Zr4InAlN2 (P-6m2)

The starting structure is that of Ti2AlN (P6_3/mmc), with Ti replaced by Zr and half of the Al replaced by In in one ordered arrangement.

How was it computed?
We optimised the atoms and lattice with plane-wave PBEsol in VASP, keeping the symmetry. For comparison we relaxed it with the machine-learned potential PET-OMAD-S.

Computing times, on virtual CPUs of a shared server
Method | k-points | One run
PBEsol (VASP) | 13×13×3 | 2.8 min on 2 CPUs
SCAN (VASP) | 13×13×3 | 16 min on 2 CPUs
PET-OMAD-S | n/a | under 1 s on 1 CPU
One run is the wall time to compute the 8-atom cell from scratch, at fixed geometry with those k-points, plus any analysis of its bands, orbitals and charges, which differs between methods.

The density of states is a broadened average over interpolated bands, and can be 20% or more from the value at the Fermi level itself. The k-mesh alone can make changes of about 3% in the density of states, so its trend here is hardly resolved.

Where are the atoms?
The crystal is hexagonal (P-6m2). Its primitive cell in extended XYZ format, in Å:
8
Lattice="1.6228 2.8107 0 -3.2455 0 0 0 0 14.5381" pbc="T T T"
N 0 1.874 10.976
N 0 1.874 3.562
Al -1.623 0.937 0
Zr 0 0 12.234
Zr -1.623 0.937 4.803
Zr -1.623 0.937 9.735
Zr 0 0 2.304
In 0 0 7.269

What is known of its stability?
At 0 K, PET-OMAD-S finds no imaginary vibration in a supercell of 32 atoms.

What does the calculation predict?
Method | Formation energy (eV/atom) | Volume per atom (Å³) | Bulk modulus (GPa) | Density of states at E_F (states/eV per atom)
PBEsol | −1.231 | 16.58 | n/a | 0.38
PET-OMAD-S | −1.232 | 16.55 | 131 | n/a

It has no band gap in PBEsol, and the states at the Fermi level are mainly Zr d.